Relaxed structures: Mg3ZnO4

In Mg3ZnO4, every Zn atom was replaced by Cd or Hg. Each began in the structure of Mg3ZnO4, and the atoms and the lattice relaxed within its symmetry.

Mg3ZnO4 (P-6m2), relaxed in HSE06 (VASP):
{"group": "P-6m2", "cell": {"a": 3.482, "c": 8.459}, "sites": [["Mg", "1e", "2/3", "1/3", 0], ["Mg", "2h", "1/3", "2/3", 0.2493], ["O", "1c", "1/3", "2/3", 0], ["O", "1d", "1/3", "2/3", 0.5], ["O", "2i", "2/3", "1/3", 0.2463], ["Zn", "1f", "2/3", "1/3", 0.5]]}

Mg3ZnO4 (P-6m2), relaxed in LDA (GPAW):
{"group": "P-6m2", "cell": {"a": 3.441, "c": 8.356}, "sites": [["Mg", "1e", "2/3", "1/3", 0], ["Mg", "2h", "1/3", "2/3", 0.2506], ["O", "1c", "1/3", "2/3", 0], ["O", "1d", "1/3", "2/3", 0.5], ["O", "2i", "2/3", "1/3", 0.2476], ["Zn", "1f", "2/3", "1/3", 0.5]]}

Mg3ZnO4 (P-6m2), relaxed in r2SCAN-L (VASP):
{"group": "P-6m2", "cell": {"a": 3.477, "c": 8.455}, "sites": [["Mg", "1e", "2/3", "1/3", 0], ["Mg", "2h", "1/3", "2/3", 0.2493], ["O", "1c", "1/3", "2/3", 0], ["O", "1d", "1/3", "2/3", 0.5], ["O", "2i", "2/3", "1/3", 0.2456], ["Zn", "1f", "2/3", "1/3", 0.5]]}

Mg3ZnO4 (P-6m2), relaxed in AM05 (SIESTA):
{"group": "P-6m2", "cell": {"a": 3.516, "c": 8.483}, "sites": [["Mg", "1e", "2/3", "1/3", 0], ["Mg", "2h", "1/3", "2/3", 0.2519], ["O", "1c", "1/3", "2/3", 0], ["O", "1d", "1/3", "2/3", 0.5], ["O", "2i", "2/3", "1/3", 0.2485], ["Zn", "1f", "2/3", "1/3", 0.5]]}

Mg3CdO4 (P-6m2), relaxed in PBEsol (VASP):
{"group": "P-6m2", "cell": {"a": 3.625, "c": 8.727}, "sites": [["Cd", "1f", "2/3", "1/3", 0.5], ["Mg", "1e", "2/3", "1/3", 0], ["Mg", "2h", "1/3", "2/3", 0.2387], ["O", "1c", "1/3", "2/3", 0], ["O", "1d", "1/3", "2/3", 0.5], ["O", "2i", "2/3", "1/3", 0.2332]]}

Mg3CdO4 (P-6m2), relaxed in r2SCAN (VASP):
{"group": "P-6m2", "cell": {"a": 3.623, "c": 8.719}, "sites": [["Cd", "1f", "2/3", "1/3", 0.5], ["Mg", "1e", "2/3", "1/3", 0], ["Mg", "2h", "1/3", "2/3", 0.2376], ["O", "1c", "1/3", "2/3", 0], ["O", "1d", "1/3", "2/3", 0.5], ["O", "2i", "2/3", "1/3", 0.2325]]}

Mg3CdO4 (P-6m2), relaxed in LDA (GPAW):
{"group": "P-6m2", "cell": {"a": 3.576, "c": 8.621}, "sites": [["Cd", "1f", "2/3", "1/3", 0.5], ["Mg", "1e", "2/3", "1/3", 0], ["Mg", "2h", "1/3", "2/3", 0.2395], ["O", "1c", "1/3", "2/3", 0], ["O", "1d", "1/3", "2/3", 0.5], ["O", "2i", "2/3", "1/3", 0.2339]]}

Mg3CdO4 (P-6m2), relaxed in r2SCAN-L (VASP):
{"group": "P-6m2", "cell": {"a": 3.622, "c": 8.727}, "sites": [["Cd", "1f", "2/3", "1/3", 0.5], ["Mg", "1e", "2/3", "1/3", 0], ["Mg", "2h", "1/3", "2/3", 0.2374], ["O", "1c", "1/3", "2/3", 0], ["O", "1d", "1/3", "2/3", 0.5], ["O", "2i", "2/3", "1/3", 0.2321]]}

Mg3CdO4 (P-6m2), relaxed in AM05 (SIESTA):
{"group": "P-6m2", "cell": {"a": 3.655, "c": 8.743}, "sites": [["Cd", "1f", "2/3", "1/3", 0.5], ["Mg", "1e", "2/3", "1/3", 0], ["Mg", "2h", "1/3", "2/3", 0.2415], ["O", "1c", "1/3", "2/3", 0], ["O", "1d", "1/3", "2/3", 0.5], ["O", "2i", "2/3", "1/3", 0.2354]]}

Mg3HgO4 (P-6m2), unstable to distortion according to a learned potential, relaxed in PBEsol (VASP):
{"group": "P-6m2", "cell": {"a": 3.641, "c": 9.029}, "sites": [["Hg", "1f", "2/3", "1/3", 0.5], ["Mg", "1e", "2/3", "1/3", 0], ["Mg", "2h", "1/3", "2/3", 0.2305], ["O", "1c", "1/3", "2/3", 0], ["O", "1d", "1/3", "2/3", 0.5], ["O", "2i", "2/3", "1/3", 0.2252]]}

Mg3HgO4 (P-6m2), unstable to distortion according to a learned potential, relaxed in r2SCAN (VASP):
{"group": "P-6m2", "cell": {"a": 3.636, "c": 9.06}, "sites": [["Hg", "1f", "2/3", "1/3", 0.5], ["Mg", "1e", "2/3", "1/3", 0], ["Mg", "2h", "1/3", "2/3", 0.2281], ["O", "1c", "1/3", "2/3", 0], ["O", "1d", "1/3", "2/3", 0.5], ["O", "2i", "2/3", "1/3", 0.2237]]}

Mg3HgO4 (P-6m2), unstable to distortion according to a learned potential, relaxed in LDA (GPAW):
{"group": "P-6m2", "cell": {"a": 3.603, "c": 8.91}, "sites": [["Hg", "1f", "2/3", "1/3", 0.5], ["Mg", "1e", "2/3", "1/3", 0], ["Mg", "2h", "1/3", "2/3", 0.2312], ["O", "1c", "1/3", "2/3", 0], ["O", "1d", "1/3", "2/3", 0.5], ["O", "2i", "2/3", "1/3", 0.2257]]}

Mg3HgO4 (P-6m2), unstable to distortion according to a learned potential, relaxed in r2SCAN-L (VASP):
{"group": "P-6m2", "cell": {"a": 3.64, "c": 9.069}, "sites": [["Hg", "1f", "2/3", "1/3", 0.5], ["Mg", "1e", "2/3", "1/3", 0], ["Mg", "2h", "1/3", "2/3", 0.2276], ["O", "1c", "1/3", "2/3", 0], ["O", "1d", "1/3", "2/3", 0.5], ["O", "2i", "2/3", "1/3", 0.2232]]}

Mg3HgO4 (P-6m2), unstable to distortion according to a learned potential, relaxed in AM05 (SIESTA):
{"group": "P-6m2", "cell": {"a": 3.684, "c": 8.902}, "sites": [["Hg", "1f", "2/3", "1/3", 0.5], ["Mg", "1e", "2/3", "1/3", 0], ["Mg", "2h", "1/3", "2/3", 0.2374], ["O", "1c", "1/3", "2/3", 0], ["O", "1d", "1/3", "2/3", 0.5], ["O", "2i", "2/3", "1/3", 0.2296]]}

Mg3CdO4 (P-6m2), held on the lattice of Mg3ZnO4, relaxed in HSE06 (VASP):
{"group": "P-6m2", "cell": {"a": 3.482, "c": 8.459}, "sites": [["Cd", "1f", "2/3", "1/3", 0.5], ["Mg", "1e", "2/3", "1/3", 0], ["Mg", "2h", "1/3", "2/3", 0.2393], ["O", "1c", "1/3", "2/3", 0], ["O", "1d", "1/3", "2/3", 0.5], ["O", "2i", "2/3", "1/3", 0.2333]]}

Mg3CdO4 (P-6m2), held on the lattice of Mg3ZnO4, relaxed in PBEsol (VASP):
{"group": "P-6m2", "cell": {"a": 3.485, "c": 8.46}, "sites": [["Cd", "1f", "2/3", "1/3", 0.5], ["Mg", "1e", "2/3", "1/3", 0], ["Mg", "2h", "1/3", "2/3", 0.2405], ["O", "1c", "1/3", "2/3", 0], ["O", "1d", "1/3", "2/3", 0.5], ["O", "2i", "2/3", "1/3", 0.2336]]}

Mg3CdO4 (P-6m2), held on the lattice of Mg3ZnO4, relaxed in r2SCAN (VASP):
{"group": "P-6m2", "cell": {"a": 3.477, "c": 8.44}, "sites": [["Cd", "1f", "2/3", "1/3", 0.5], ["Mg", "1e", "2/3", "1/3", 0], ["Mg", "2h", "1/3", "2/3", 0.2397], ["O", "1c", "1/3", "2/3", 0], ["O", "1d", "1/3", "2/3", 0.5], ["O", "2i", "2/3", "1/3", 0.233]]}

Mg3CdO4 (P-6m2), held on the lattice of Mg3ZnO4, relaxed in LDA (GPAW):
{"group": "P-6m2", "cell": {"a": 3.441, "c": 8.356}, "sites": [["Cd", "1f", "2/3", "1/3", 0.5], ["Mg", "1e", "2/3", "1/3", 0], ["Mg", "2h", "1/3", "2/3", 0.241], ["O", "1c", "1/3", "2/3", 0], ["O", "1d", "1/3", "2/3", 0.5], ["O", "2i", "2/3", "1/3", 0.2341]]}

Mg3CdO4 (P-6m2), held on the lattice of Mg3ZnO4, relaxed in r2SCAN-L (VASP):
{"group": "P-6m2", "cell": {"a": 3.477, "c": 8.455}, "sites": [["Cd", "1f", "2/3", "1/3", 0.5], ["Mg", "1e", "2/3", "1/3", 0], ["Mg", "2h", "1/3", "2/3", 0.2393], ["O", "1c", "1/3", "2/3", 0], ["O", "1d", "1/3", "2/3", 0.5], ["O", "2i", "2/3", "1/3", 0.2327]]}

Mg3CdO4 (P-6m2), held on the lattice of Mg3ZnO4, relaxed in AM05 (SIESTA):
{"group": "P-6m2", "cell": {"a": 3.516, "c": 8.483}, "sites": [["Cd", "1f", "2/3", "1/3", 0.5], ["Mg", "1e", "2/3", "1/3", 0], ["Mg", "2h", "1/3", "2/3", 0.2423], ["O", "1c", "1/3", "2/3", 0], ["O", "1d", "1/3", "2/3", 0.5], ["O", "2i", "2/3", "1/3", 0.2352]]}
